Relaxed structures: Sn2Si3C4Ge

Films of Sn2Si3C4Ge with (010) faces were cut to different thicknesses. Each has the bulk's composition, and bare surfaces. Indices refer to the conventional cell of the ordered crystal (Imm2). The in-plane lattice was held at the bulk's, and all atoms relaxed.

Sn2Si3C4Ge (Imm2), relaxed in PBEsol:
{"group": "Imm2", "cell": {"a": 3.226, "b": 3.433, "c": 25.529}, "sites": [["C", "2b", 0, 0.5, 0.0015], ["C", "2b", 0, 0.5, 0.3946], ["C", "2b", 0, 0.5, 0.5782], ["C", "2b", 0, 0.5, 0.816], ["Ge", "2b", 0, 0.5, 0.2147], ["Si", "2a", 0, 0, 0.0388], ["Si", "2a", 0, 0, 0.2757], ["Si", "2a", 0, 0, 0.8549], ["Sn", "2a", 0, 0, 0.4463], ["Sn", "2a", 0, 0, 0.6294]]}

The (010) surface of Sn2Si3C4Ge (Imm2), 3.4 Å film, relaxed in r2SCAN:
20
Lattice="3.2353 0 0 0 25.5816 0 0 0 14.7162" pbc="T T F"
Ge 1.618 18.411 2.725
Sn 0 16.089 3.252
Si 1.618 19.738 4.769
C 0 14.885 5.007
C 0 20.409 5.324
Si 1.618 14.195 5.481
Si 0 21.919 6.303
C 1.618 12.72 6.459
C 1.618 22.636 6.714
Sn 0 11.674 7.009
Sn 1.618 24.465 7.707
C 0 9.845 8.002
C 0 25.51 8.257
Si 1.618 9.129 8.413
Si 0 1.404 9.235
C 1.618 7.618 9.392
C 1.618 2.094 9.709
Si 0 6.947 9.947
Sn 1.618 3.298 11.464
Ge 0 5.62 11.991

The (010) surface of Sn2Si3C4Ge (Imm2), 3.4 Å film, relaxed in PBEsol:
20
Lattice="3.2262 0 0 0 25.5295 0 0 0 14.7162" pbc="T T F"
Ge 1.613 18.33 2.64
Sn 0 16.045 3.35
Si 1.613 19.678 4.675
C 0 14.88 5.122
C 0 20.35 5.242
Si 1.613 14.192 5.602
Si 0 21.871 6.208
C 1.613 12.716 6.585
C 1.613 22.598 6.612
Sn 0 11.664 7.13
Sn 1.613 24.429 7.586
C 0 9.833 8.104
C 0 25.481 8.131
Si 1.613 9.106 8.508
Si 0 1.427 9.114
C 1.613 7.585 9.474
C 1.613 2.116 9.594
Si 0 6.913 10.041
Sn 1.613 3.281 11.366
Ge 0 5.565 12.076

The (010) surface of Sn2Si3C4Ge (Imm2), 5.1 Å film, relaxed in r2SCAN:
30
Lattice="3.2353 0 0 0 25.5816 0 0 0 16.4324" pbc="T T F"
Sn 0 14.783 5.19
Sn 0 12.093 6.308
C 1.618 1.613 6.57
C 1.618 13.853 6.61
C 1.618 22.208 6.592
Si 0 7.973 6.746
C 1.618 8.774 6.666
Ge 1.618 17.04 6.758
Si 0 0.876 6.875
Si 0 21.479 6.898
Sn 1.618 3.168 8.216
Ge 0 5.955 8.216
Si 1.618 9.907 8.216
C 0 10.927 8.216
Si 1.618 14.736 8.216
C 0 16.1 8.216
Si 1.618 19.036 8.216
C 0 20.038 8.216
Sn 1.618 23.744 8.216
C 0 25.121 8.216
Si 0 21.479 9.535
Si 0 0.876 9.558
Si 0 7.973 9.686
Ge 1.618 17.04 9.675
C 1.618 8.774 9.767
C 1.618 13.853 9.823
C 1.618 22.208 9.841
C 1.618 1.613 9.862
Sn 0 12.093 10.125
Sn 0 14.783 11.242

The (010) surface of Sn2Si3C4Ge (Imm2), 5.1 Å film, relaxed in PBEsol:
30
Lattice="3.2262 0 0 0 25.5295 0 0 0 16.4324" pbc="T T F"
Sn 0 14.77 5.205
Sn 0 12.045 6.294
C 1.613 1.638 6.598
C 1.613 8.821 6.644
C 1.613 13.8 6.592
C 1.613 22.148 6.608
Si 0 8.008 6.777
Ge 1.613 16.953 6.76
Si 0 0.88 6.888
Si 0 21.406 6.913
Sn 1.613 3.216 8.216
Ge 0 5.974 8.216
Si 1.613 9.917 8.216
C 0 10.932 8.216
Si 1.613 14.663 8.216
C 0 16.025 8.216
Si 1.613 18.955 8.216
C 0 19.959 8.216
Sn 1.613 23.685 8.216
C 0 25.062 8.216
Si 0 0.88 9.544
Si 0 21.406 9.52
Si 0 8.008 9.656
Ge 1.613 16.953 9.672
C 1.613 1.638 9.834
C 1.613 8.821 9.789
C 1.613 13.8 9.841
C 1.613 22.148 9.825
Sn 0 12.045 10.138
Sn 0 14.77 11.227

The (010) surface of Sn2Si3C4Ge (Imm2), 6.9 Å film, relaxed in r2SCAN:
40
Lattice="3.2353 0 0 0 25.5816 0 0 0 18.1486" pbc="T T F"
C 1.618 1.653 5.414
Si 0 0.932 5.791
Si 0 7.784 6.265
C 1.618 8.489 6.642
C 1.618 22.134 6.579
Sn 1.618 3.43 6.693
Ge 1.618 17.798 6.8
Sn 0 12.135 6.88
Si 0 21.467 7.03
Ge 0 5.576 7.071
C 0 25.387 7.263
Sn 0 15.396 7.535
Sn 1.618 24.055 7.599
C 1.618 13.631 7.699
Si 1.618 9.409 8.262
C 1.618 2.202 8.45
C 0 10.402 8.505
Si 0 1.199 8.589
C 0 20.501 8.631
Si 1.618 19.443 8.757
Si 0 6.652 9.392
C 1.618 7.71 9.518
Si 1.618 13.99 9.56
C 1.618 23.192 9.644
C 0 14.993 9.699
Si 0 22.2 9.887
C 0 0.84 10.45
Sn 0 11.264 10.549
Sn 1.618 2.606 10.614
C 1.618 12.597 10.886
Si 1.618 8.676 11.118
Ge 1.618 18.367 11.078
Ge 0 5.008 11.348
Sn 1.618 24.926 11.269
Sn 0 16.221 11.456
C 0 21.28 11.507
C 0 9.343 11.57
Si 1.618 20.575 11.883
Si 1.618 13.723 12.358
C 0 14.444 12.735

The (010) surface of Sn2Si3C4Ge (Imm2), 6.9 Å film, relaxed in PBEsol:
40
Lattice="3.2262 0 0 0 25.5295 0 0 0 18.1486" pbc="T T F"
C 1.613 1.47 5.234
Si 0 0.79 5.679
Si 0 7.899 6.155
Sn 1.613 3.275 6.465
C 1.613 8.624 6.509
C 1.613 21.986 6.646
Ge 0 5.621 6.826
Sn 0 12.197 6.952
Ge 1.613 17.874 7.024
Si 0 21.328 7.134
C 0 25.26 7.203
Sn 1.613 23.942 7.591
Sn 0 15.427 7.691
C 1.613 13.655 7.801
Si 1.613 9.439 8.197
C 1.613 2.169 8.301
Si 0 1.173 8.468
C 0 10.426 8.476
C 0 20.512 8.821
Si 1.613 19.464 8.999
Si 0 6.699 9.15
C 1.613 7.747 9.328
Si 1.613 13.938 9.681
C 1.613 23.191 9.673
C 0 14.933 9.847
Si 0 22.204 9.952
C 0 0.89 10.348
Sn 1.613 2.662 10.458
Sn 0 11.177 10.557
C 1.613 12.495 10.946
Si 1.613 8.563 11.014
Ge 0 5.109 11.124
Sn 1.613 24.962 11.196
Ge 1.613 18.386 11.323
C 0 9.221 11.502
C 0 21.389 11.639
Sn 0 16.04 11.684
Si 1.613 20.664 11.994
Si 1.613 13.555 12.47
C 0 14.234 12.914
